Relaxed structures: YbNiIn2

In YbNiIn2, every Ni atom was replaced by Fe, Co, Cu or Ru. Each began in the structure of YbNiIn2, and the atoms and the lattice relaxed within its symmetry.

YbFeIn2 (Cmcm), spin-polarized, relaxed in PBEsol:
{"group": "Cmcm", "cell": {"a": 4.157, "b": 10.322, "c": 7.701}, "sites": [["Fe", "4c", 0, 0.2169, 0.25], ["In", "8f", 0, 0.3569, 0.5517], ["Yb", "4c", 0, 0.0652, 0.75]]}

YbCoIn2 (Cmcm), relaxed in PBEsol:
{"group": "Cmcm", "cell": {"a": 4.11, "b": 10.107, "c": 7.685}, "sites": [["Co", "4c", 0, 0.2207, 0.25], ["In", "8f", 0, 0.3525, 0.552], ["Yb", "4c", 0, 0.0633, 0.75]]}

YbCuIn2 (Cmcm), relaxed in PBEsol:
{"group": "Cmcm", "cell": {"a": 4.318, "b": 10.524, "c": 7.381}, "sites": [["Cu", "4c", 0, 0.2161, 0.25], ["In", "8f", 0, 0.3588, 0.5501], ["Yb", "4c", 0, 0.0677, 0.75]]}

YbRuIn2 (Cmcm), relaxed in PBEsol:
{"group": "Cmcm", "cell": {"a": 3.693, "b": 10.315, "c": 8.784}, "sites": [["In", "8f", 0, 0.3572, 0.5406], ["Ru", "4c", 0, 0.2228, 0.25], ["Yb", "4c", 0, 0.0609, 0.75]]}

YbRuIn2 (Cmcm), held on the lattice of YbNiIn2, relaxed in r2SCAN:
{"group": "Cmcm", "cell": {"a": 4.281, "b": 10.286, "c": 7.53}, "sites": [["In", "8f", 0, 0.3585, 0.5506], ["Ru", "4c", 0, 0.2117, 0.25], ["Yb", "4c", 0, 0.0683, 0.75]]}

YbRuIn2 (Cmcm), held on the lattice of YbNiIn2, relaxed in PBEsol:
{"group": "Cmcm", "cell": {"a": 4.232, "b": 10.151, "c": 7.514}, "sites": [["In", "8f", 0, 0.3594, 0.5503], ["Ru", "4c", 0, 0.2129, 0.25], ["Yb", "4c", 0, 0.0684, 0.75]]}
